Crystal record: GaAl3N3Sb (P3m1)

The starting structure is that of AlN (P6_3mc), with 1/4 of the N replaced by Sb and 1/4 of the Al replaced by Ga in one ordered arrangement.

Structure relaxed by r2SCAN+rVV10 in our DFT code. Relaxed separately: rVV10 (our DFT code).

Computing times, on virtual CPUs of a shared AMD EPYC server
Method | k-points | One run
r2SCAN+rVV10 (our DFT code) | 13×13×3 | 51 s on 1 CPU
r2SCAN+rVV10 (VASP) | 13×13×3 | not given
rVV10 (our DFT code) | 13×13×3 | 38 s on 1 CPU
r2SCAN (our DFT code) | 13×13×3 | 23 s on 1 CPU
r2SCAN-L (VASP) | 13×13×3 | not given
HSE06 (our DFT code) | 12×12×3 | 60 s on 4 CPUs
HISS+SOC (our DFT code) | 12×12×3 | 2 min on 16 CPUs
One run is the wall time to compute the 8-atom cell from scratch, at fixed geometry with those k-points, plus any analysis of its bands, orbitals and charges, which differs between methods.

The density of states is a broadened average over interpolated bands, and can be 20% or more from the value at the Fermi level itself.

Method | Formation energy (eV/atom) | Volume per atom (Å³) | Density of states at E_F (states/eV per atom) | Highest phonon at Γ (cm⁻¹)
r2SCAN+rVV10 | −1.052 | 14.44 | 0.13 | n/a
rVV10 | −0.964 | 15.00 | 0.14 | 733

It has no band gap in r2SCAN+rVV10. It has none in HSE06 or HISS+SOC either.

The crystal is trigonal (P3m1). Its primitive cell in extended XYZ format, in Å:
8
Lattice="3.0989 0 0 -1.5495 2.6837 0 0 0 13.8905" pbc="T T T"
N 1.549 0.895 1.68
N 0 0 13.089
N 1.549 0.895 10.618
Al 0 0 2.267
Al 0 0 11.181
Al 1.549 0.895 13.662
Ga 1.549 0.895 8.593
Sb 0 0 5.029